Relaxed structures: Hf2Ta3C5

In Hf2Ta3C5, one C atom in 15 (next to 6 Hf) was replaced by P or S. All runs used one cell of 30 atoms, in which the atoms and the lattice relaxed.

Hf2Ta3C5 (C2/m), relaxed in PBEsol (VASP):
{"group": "C2/m", "cell": {"a": 5.517, "b": 3.185, "c": 13.13, "beta": 98.04}, "sites": [["C", "2d", 0, 0.5, 0.5], ["C", "4i", 0.0973, 0, 0.2921], ["C", "4i", 0.1992, 0.5, 0.0976], ["Hf", "4i", 0.2008, 0, 0.6028], ["Ta", "2a", 0, 0, 0], ["Ta", "4i", 0.1016, 0.5, 0.8049]]}

P substituting for C (next to 6 Hf) in Hf2Ta3C5 (C2/m), 1 in 15, relaxed in PBEsol (VASP):
{"group": "C2/m", "cell": {"a": 5.565, "b": 9.64, "c": 13.251, "beta": 98.05}, "sites": [["C", "4h", 0, 0.1667, 0.5], ["C", "4i", 0.1006, 0, 0.2882], ["C", "4i", 0.1992, 0.5, 0.0957], ["C", "8j", 0.0938, 0.3355, 0.2882], ["C", "8j", 0.1983, 0.1669, 0.0957], ["Hf", "4i", 0.1851, 0, 0.6107], ["Hf", "8j", 0.2127, 0.3241, 0.6107], ["P", "2d", 0, 0.5, 0.5], ["Ta", "2a", 0, 0, 0], ["Ta", "4g", 0, 0.334, 0], ["Ta", "4i", 0.1022, 0.5, 0.807], ["Ta", "8j", 0.1029, 0.1666, 0.8084]]}

S substituting for C (next to 6 Hf) in Hf2Ta3C5 (C2/m), 1 in 15, relaxed in PBEsol (VASP):
{"group": "C2/m", "cell": {"a": 5.562, "b": 9.631, "c": 13.234, "beta": 98.06}, "sites": [["C", "4h", 0, 0.1667, 0.5], ["C", "4i", 0.1016, 0, 0.289], ["C", "4i", 0.1991, 0.5, 0.0956], ["C", "8j", 0.0936, 0.3359, 0.289], ["C", "8j", 0.1982, 0.167, 0.0956], ["Hf", "4i", 0.1827, 0, 0.6115], ["Hf", "8j", 0.2144, 0.3228, 0.6115], ["S", "2d", 0, 0.5, 0.5], ["Ta", "2a", 0, 0, 0], ["Ta", "4g", 0, 0.3347, 0], ["Ta", "4i", 0.102, 0.5, 0.8052], ["Ta", "8j", 0.1027, 0.1666, 0.8083]]}
